Computed properties of HgNiO2 (R-3m)

This crystal was built from CdNiO2 (R-3m; itself made from NiO by substitution) by replacing Cd by Hg.

Method
The geometry is from PBEsol (VASP, 520 eV cutoff) under symmetry constraints.

Computing times, on virtual CPUs of a shared server
Method | k-points | One run
PBEsol (VASP) | 13×13×13 | 3 min on 8 CPUs
One run is the wall time to compute the 8-atom cell from scratch, at fixed geometry with those k-points, plus any analysis of its bands, orbitals and charges, which differs between methods.

The cell's proportions changed by 48% as it relaxed. A machine-learned potential finds that this structure, once disturbed, distorts and gains at least 157 meV per atom. The density of states is a broadened average over interpolated bands, and can be 20% or more from the value at the Fermi level itself. The orbitals' densities at the program's own Fermi level add up to more than the PBEsol density of states. Two such values in three are over 10% too low, and some by half. The properties listed below are for a state with no moment on Ni.

Structure
data_HgNiO2
_symmetry_space_group_name_H-M 'R-3m'
_symmetry_Int_Tables_number 166
_cell_length_a 2.853
_cell_length_b 2.853
_cell_length_c 20.875
_cell_angle_alpha 90
_cell_angle_beta 90
_cell_angle_gamma 120
loop_
_atom_site_label
_atom_site_fract_x
_atom_site_fract_y
_atom_site_fract_z
O1 0 0 0.2119
Ni1 0 0 0.5
Hg1 0 0 0

Properties
Formation energy (eV/atom): PBEsol gives −0.644
Volume per atom (Å³): PBEsol gives 12.26
Density of states within 0.4 eV of E_F (states/eV per atom): PBEsol gives 0.43

It has no band gap in PBEsol, and the states at the Fermi level are mainly Ni d and O p. The machine-learned potential PET-OMat-S has no result, as it relaxes the crystal to another structure.